Relaxed structures: Nb5Si4

In Nb5Si4, one Si atom in 16 (8-fold site) was replaced by Ge, As or Pb. All runs used one cell of 36 atoms, in which the atoms and the lattice relaxed.

Nb5Si4 (P63/mcm), relaxed in SG4 (VASP):
{"group": "P6_3/mcm", "cell": {"a": 7.772, "c": 5.288}, "sites": [["Nb", "4d", "1/3", "2/3", 0], ["Nb", "6g", 0, 0.2716, 0.25], ["Si", "2b", 0, 0, 0], ["Si", "6g", 0, 0.396, 0.75]]}

Nb5Si4 (P63/mcm), relaxed in r2SCAN+SOC (our DFT code):
{"group": "P6_3/mcm", "cell": {"a": 7.82, "c": 5.326}, "sites": [["Nb", "4d", "1/3", "2/3", 0], ["Nb", "6g", 0, 0.2707, 0.75], ["Si", "2b", 0, 0, 0], ["Si", "6g", 0, 0.3974, 0.25]]}

Nb5Si4 (P63/mcm), relaxed in HSE06 (our DFT code):
{"group": "P6_3/mcm", "cell": {"a": 7.785, "c": 5.313}, "sites": [["Nb", "4d", "1/3", "2/3", 0], ["Nb", "6g", 0, 0.2705, 0.25], ["Si", "2b", 0, 0, 0], ["Si", "6g", 0, 0.3977, 0.75]]}

Ge substituting for Si (8-fold site) in Nb5Si4 (P63/mcm), 1 in 16, relaxed in r2SCAN (our DFT code):
{"group": "P-31m", "cell": {"a": 7.832, "c": 10.668}, "sites": [["Ge", "1a", 0, 0, 0], ["Nb", "2c", "1/3", "2/3", 0], ["Nb", "2d", "1/3", "2/3", 0.5], ["Nb", "4h", "1/3", "2/3", 0.2499], ["Nb", "6k", 0, 0.2713, 0.624], ["Nb", "6k", 0, 0.2731, 0.1279], ["Si", "1b", 0, 0, 0.5], ["Si", "2e", 0, 0, 0.2531], ["Si", "6k", 0, 0.3966, 0.8748], ["Si", "6k", 0, 0.3977, 0.3752]]}

Ge substituting for Si (8-fold site) in Nb5Si4 (P63/mcm), 1 in 16, relaxed in PBEsol (our DFT code):
{"group": "P-31m", "cell": {"a": 7.789, "c": 10.599}, "sites": [["Ge", "1a", 0, 0, 0], ["Nb", "2c", "1/3", "2/3", 0], ["Nb", "2d", "1/3", "2/3", 0.5], ["Nb", "4h", "1/3", "2/3", 0.2499], ["Nb", "6k", 0, 0.272, 0.6242], ["Nb", "6k", 0, 0.274, 0.1276], ["Si", "1b", 0, 0, 0.5], ["Si", "2e", 0, 0, 0.2525], ["Si", "6k", 0, 0.3951, 0.8749], ["Si", "6k", 0, 0.3962, 0.3752]]}

Ge substituting for Si (8-fold site) in Nb5Si4 (P63/mcm), 1 in 16, relaxed in SG4 (VASP):
{"group": "P-31m", "cell": {"a": 7.783, "c": 10.59}, "sites": [["Ge", "1a", 0, 0, 0], ["Nb", "2c", "1/3", "2/3", 0], ["Nb", "2d", "1/3", "2/3", 0.5], ["Nb", "4h", "1/3", "2/3", 0.2499], ["Nb", "6k", 0, 0.272, 0.6242], ["Nb", "6k", 0, 0.274, 0.1276], ["Si", "1b", 0, 0, 0.5], ["Si", "2e", 0, 0, 0.2524], ["Si", "6k", 0, 0.3951, 0.8749], ["Si", "6k", 0, 0.3962, 0.3753]]}

Ge substituting for Si (8-fold site) in Nb5Si4 (P63/mcm), 1 in 16, relaxed in r2SCAN+SOC (our DFT code):
{"group": "P-31m", "cell": {"a": 7.831, "c": 10.669}, "sites": [["Ge", "1a", 0, 0, 0], ["Nb", "2c", "1/3", "2/3", 0], ["Nb", "2d", "1/3", "2/3", 0.5], ["Nb", "4h", "1/3", "2/3", 0.2499], ["Nb", "6k", 0, 0.2713, 0.624], ["Nb", "6k", 0, 0.2731, 0.1279], ["Si", "1b", 0, 0, 0.5], ["Si", "2e", 0, 0, 0.2531], ["Si", "6k", 0, 0.3966, 0.8749], ["Si", "6k", 0, 0.3977, 0.3752]]}

Ge substituting for Si (8-fold site) in Nb5Si4 (P63/mcm), 1 in 16, relaxed in HSE06 (our DFT code):
{"group": "P-31m", "cell": {"a": 7.796, "c": 10.641}, "sites": [["Ge", "1a", 0, 0, 0], ["Nb", "2c", "1/3", "2/3", 0], ["Nb", "2d", "1/3", "2/3", 0.5], ["Nb", "4h", "1/3", "2/3", 0.2498], ["Nb", "6k", 0, 0.271, 0.624], ["Nb", "6k", 0, 0.2731, 0.1278], ["Si", "1b", 0, 0, 0.5], ["Si", "2e", 0, 0, 0.2527], ["Si", "6k", 0, 0.3968, 0.8748], ["Si", "6k", 0, 0.398, 0.3752]]}

As substituting for Si (8-fold site) in Nb5Si4 (P63/mcm), 1 in 16, relaxed in r2SCAN (our DFT code):
{"group": "P-31m", "cell": {"a": 7.831, "c": 10.682}, "sites": [["As", "1a", 0, 0, 0], ["Nb", "2c", "1/3", "2/3", 0], ["Nb", "2d", "1/3", "2/3", 0.5], ["Nb", "4h", "1/3", "2/3", 0.2499], ["Nb", "6k", 0, 0.2715, 0.1279], ["Nb", "6k", 0, 0.2723, 0.6233], ["Si", "1b", 0, 0, 0.5], ["Si", "2e", 0, 0, 0.2566], ["Si", "6k", 0, 0.3972, 0.375], ["Si", "6k", 0, 0.3981, 0.874]]}

As substituting for Si (8-fold site) in Nb5Si4 (P63/mcm), 1 in 16, relaxed in PBEsol (our DFT code):
{"group": "P-31m", "cell": {"a": 7.787, "c": 10.612}, "sites": [["As", "1a", 0, 0, 0], ["Nb", "2c", "1/3", "2/3", 0], ["Nb", "2d", "1/3", "2/3", 0.5], ["Nb", "4h", "1/3", "2/3", 0.25], ["Nb", "6k", 0, 0.2723, 0.1275], ["Nb", "6k", 0, 0.273, 0.6236], ["Si", "1b", 0, 0, 0.5], ["Si", "2e", 0, 0, 0.2556], ["Si", "6k", 0, 0.3957, 0.375], ["Si", "6k", 0, 0.3966, 0.8741]]}

As substituting for Si (8-fold site) in Nb5Si4 (P63/mcm), 1 in 16, relaxed in SG4 (VASP):
{"group": "P-31m", "cell": {"a": 7.782, "c": 10.601}, "sites": [["As", "1a", 0, 0, 0], ["Nb", "2c", "1/3", "2/3", 0], ["Nb", "2d", "1/3", "2/3", 0.5], ["Nb", "4h", "1/3", "2/3", 0.2499], ["Nb", "6k", 0, 0.2726, 0.1273], ["Nb", "6k", 0, 0.2729, 0.6237], ["Si", "1b", 0, 0, 0.5], ["Si", "2e", 0, 0, 0.2552], ["Si", "6k", 0, 0.3957, 0.3751], ["Si", "6k", 0, 0.3965, 0.8741]]}

As substituting for Si (8-fold site) in Nb5Si4 (P63/mcm), 1 in 16, relaxed in r2SCAN+SOC (our DFT code):
{"group": "P-31m", "cell": {"a": 7.831, "c": 10.682}, "sites": [["As", "1a", 0, 0, 0], ["Nb", "2c", "1/3", "2/3", 0], ["Nb", "2d", "1/3", "2/3", 0.5], ["Nb", "4h", "1/3", "2/3", 0.25], ["Nb", "6k", 0, 0.2715, 0.1279], ["Nb", "6k", 0, 0.2723, 0.6234], ["Si", "1b", 0, 0, 0.5], ["Si", "2e", 0, 0, 0.2566], ["Si", "6k", 0, 0.3972, 0.375], ["Si", "6k", 0, 0.3981, 0.874]]}

As substituting for Si (8-fold site) in Nb5Si4 (P63/mcm), 1 in 16, relaxed in HSE06 (our DFT code):
{"group": "P-31m", "cell": {"a": 7.795, "c": 10.649}, "sites": [["As", "1a", 0, 0, 0], ["Nb", "2c", "1/3", "2/3", 0], ["Nb", "2d", "1/3", "2/3", 0.5], ["Nb", "4h", "1/3", "2/3", 0.2499], ["Nb", "6k", 0, 0.2715, 0.6237], ["Nb", "6k", 0, 0.2718, 0.1272], ["Si", "1b", 0, 0, 0.5], ["Si", "2e", 0, 0, 0.2551], ["Si", "6k", 0, 0.3976, 0.375], ["Si", "6k", 0, 0.398, 0.8739]]}

Pb substituting for Si (8-fold site) in Nb5Si4 (P63/mcm), 1 in 16, relaxed in r2SCAN (our DFT code):
{"group": "P-31m", "cell": {"a": 7.871, "c": 10.776}, "sites": [["Nb", "2c", "1/3", "2/3", 0], ["Nb", "2d", "1/3", "2/3", 0.5], ["Nb", "4h", "1/3", "2/3", 0.2498], ["Nb", "6k", 0, 0.272, 0.6213], ["Nb", "6k", 0, 0.2841, 0.1408], ["Pb", "1a", 0, 0, 0], ["Si", "1b", 0, 0, 0.5], ["Si", "2e", 0, 0, 0.2592], ["Si", "6k", 0, 0.3911, 0.8758], ["Si", "6k", 0, 0.3993, 0.3783]]}

Pb substituting for Si (8-fold site) in Nb5Si4 (P63/mcm), 1 in 16, relaxed in PBEsol (our DFT code):
{"group": "P-31m", "cell": {"a": 7.827, "c": 10.698}, "sites": [["Nb", "2c", "1/3", "2/3", 0], ["Nb", "2d", "1/3", "2/3", 0.5], ["Nb", "4h", "1/3", "2/3", 0.2498], ["Nb", "6k", 0, 0.2728, 0.6218], ["Nb", "6k", 0, 0.2852, 0.1403], ["Pb", "1a", 0, 0, 0], ["Si", "1b", 0, 0, 0.5], ["Si", "2e", 0, 0, 0.2582], ["Si", "6k", 0, 0.3894, 0.8761], ["Si", "6k", 0, 0.3976, 0.3785]]}

Pb substituting for Si (8-fold site) in Nb5Si4 (P63/mcm), 1 in 16, relaxed in SG4 (VASP):
{"group": "P-31m", "cell": {"a": 7.822, "c": 10.684}, "sites": [["Nb", "2c", "1/3", "2/3", 0], ["Nb", "2d", "1/3", "2/3", 0.5], ["Nb", "4h", "1/3", "2/3", 0.2498], ["Nb", "6k", 0, 0.2727, 0.622], ["Nb", "6k", 0, 0.2854, 0.1398], ["Pb", "1a", 0, 0, 0], ["Si", "1b", 0, 0, 0.5], ["Si", "2e", 0, 0, 0.2577], ["Si", "6k", 0, 0.3892, 0.8761], ["Si", "6k", 0, 0.3976, 0.3785]]}

Pb substituting for Si (8-fold site) in Nb5Si4 (P63/mcm), 1 in 16, relaxed in r2SCAN+SOC (our DFT code):
{"group": "P-31m", "cell": {"a": 7.867, "c": 10.78}, "sites": [["Nb", "2c", "1/3", "2/3", 0], ["Nb", "2d", "1/3", "2/3", 0.5], ["Nb", "4h", "1/3", "2/3", 0.2498], ["Nb", "6k", 0, 0.2722, 0.6212], ["Nb", "6k", 0, 0.2837, 0.1411], ["Pb", "1a", 0, 0, 0], ["Si", "1b", 0, 0, 0.5], ["Si", "2e", 0, 0, 0.2596], ["Si", "6k", 0, 0.3913, 0.8758], ["Si", "6k", 0, 0.3992, 0.3783]]}

Pb substituting for Si (8-fold site) in Nb5Si4 (P63/mcm), 1 in 16, relaxed in HSE06 (our DFT code):
{"group": "P-31m", "cell": {"a": 7.837, "c": 10.736}, "sites": [["Nb", "2c", "1/3", "2/3", 0], ["Nb", "2d", "1/3", "2/3", 0.5], ["Nb", "4h", "1/3", "2/3", 0.2496], ["Nb", "6k", 0, 0.2714, 0.6214], ["Nb", "6k", 0, 0.2841, 0.1404], ["Pb", "1a", 0, 0, 0], ["Si", "1b", 0, 0, 0.5], ["Si", "2e", 0, 0, 0.2583], ["Si", "6k", 0, 0.3913, 0.8757], ["Si", "6k", 0, 0.3999, 0.3781]]}
